BaMg3S4 (P63/mmc)

BaMg3S4 was built from BaCa3Se4 (P63/mmc) by replacing Ca by Mg, then replacing Se by S.

The geometry is from r2SCAN (our DFT code, 500 eV cutoff) under symmetry constraints. Single-point runs followed with the hybrid HSE06 (VASP). Values from PBEsol (our DFT code) and the machine-learned potential SevenNet-0 follow a separate relaxation.

Computing times, on virtual CPUs of a shared Intel Xeon server
Method | k-points | One run
r2SCAN (our DFT code) | 7×7×1 | 65 s on 1 CPU
PBEsol (our DFT code) | 7×7×1 | 48 s on 1 CPU
GLLB-SC (GPAW) | 7×7×1 | not given
HSE06 (VASP) | 4×4×1 | not given
DD-RSH-CAM (VASP) | 4×4×1 | not given
SevenNet-0 | n/a | under 1 s on 1 CPU
One run is the wall time to compute the 16-atom cell from scratch, at fixed geometry with those k-points, plus any analysis of its bands, orbitals and charges, which differs between methods. One run of DD-RSH-CAM (VASP) leaves out the run for its permittivity.

The formation energy's elemental references include the S8 molecule.

data_BaMg3S4
_symmetry_space_group_name_H-M 'P63/mmc'
_symmetry_Int_Tables_number 194
_cell_length_a 3.853
_cell_length_b 3.853
_cell_length_c 25.801
_cell_angle_alpha 90
_cell_angle_beta 90
_cell_angle_gamma 120
loop_
_atom_site_label
_atom_site_fract_x
_atom_site_fract_y
_atom_site_fract_z
Mg1 0 0 0
Mg2 0.6667 0.3333 0.114
S1 0 0 0.1689
S2 0.3333 0.6667 0.0569
Ba1 0.3333 0.6667 0.25

Ba has 6 S at 3.05 Å; Mg has 6 S at 2.64 to 2.67 Å.

Property | Method and value
Band gap (eV) | r2SCAN gives 2.27, HSE06 gives 2.81, PBEsol gives 1.88
Formation energy (eV/atom) | r2SCAN gives −1.770, PBEsol gives −1.573, SevenNet-0 gives −1.473
Volume per atom (Å³) | r2SCAN gives 20.73, PBEsol gives 20.27, SevenNet-0 gives 21.26
Mean static permittivity | r2SCAN gives 16.0, PBEsol gives 16.0
Bulk modulus (GPa) | PBEsol gives 66
Harmonic-mean electron mass (m_e) | r2SCAN gives 0.993, PBEsol gives 1.006
Harmonic-mean hole mass (m_e) | r2SCAN gives 0.50, PBEsol gives 0.44

In r2SCAN the gap is indirect; the valence edge is mainly S p. GLLB-SC in the program GPAW disagrees on the band gap, giving 3.72 eV.

At 0 K, r2SCAN finds no imaginary vibration at the zone centre, though SevenNet-0 finds almost no stiffness against one strain.